Crystal record: Ni5Co4Pd (P4/m)

This crystal was derived from Fe5Co4Pd (P4/m; itself made from CoFe by substitution) by replacing Fe by Ni.

We optimised the atoms and lattice with plane-wave PBEsol in VASP, keeping the symmetry. For comparison we relaxed it with the machine-learned potential MACE-MPA-0.

Computing times, on virtual CPUs of a shared server
Method | k-points | One run
PBEsol (VASP) | 6×6×12 | 3.1 min on 6 CPUs
MACE-MPA-0 | n/a | under 1 s on 1 CPU
One run is the wall time to compute the 10-atom cell from scratch, at fixed geometry with those k-points, plus any analysis of its bands, orbitals and charges, which differs between methods.

A machine-learned potential finds that this structure, once disturbed, distorts and gains at least 65 meV per atom. The density of states is a broadened average over interpolated bands, and can be 20% or more from the value at the Fermi level itself. The spins were started parallel, and another order may lie lower.

data_Ni5Co4Pd
_symmetry_space_group_name_H-M 'P4/m'
_symmetry_Int_Tables_number 83
_cell_length_a 6.573
_cell_length_b 6.573
_cell_length_c 2.539
_cell_angle_alpha 90
_cell_angle_beta 90
_cell_angle_gamma 90
loop_
_atom_site_label
_atom_site_fract_x
_atom_site_fract_y
_atom_site_fract_z
Ni1 0.0904 0.3404 0
Ni2 0.5 0.5 0
Co1 0.3736 0.2192 0.5
Pd1 0 0 0.5

Method | Formation energy (eV/atom) | Spin moment per atom (μB) | Volume per atom (Å³) | Density of states at E_F (states/eV per atom)
PBEsol | 0.106 | 1.05 | 10.97 | 1.40
MACE-MPA-0 | 0.099 | n/a | 11.59 | n/a

It has no band gap in PBEsol, and the states at the Fermi level are mainly Co d and Ni d.

At 0 K, MACE-MPA-0 finds it unstable against strain. In PBEsol it is unstable against its elements.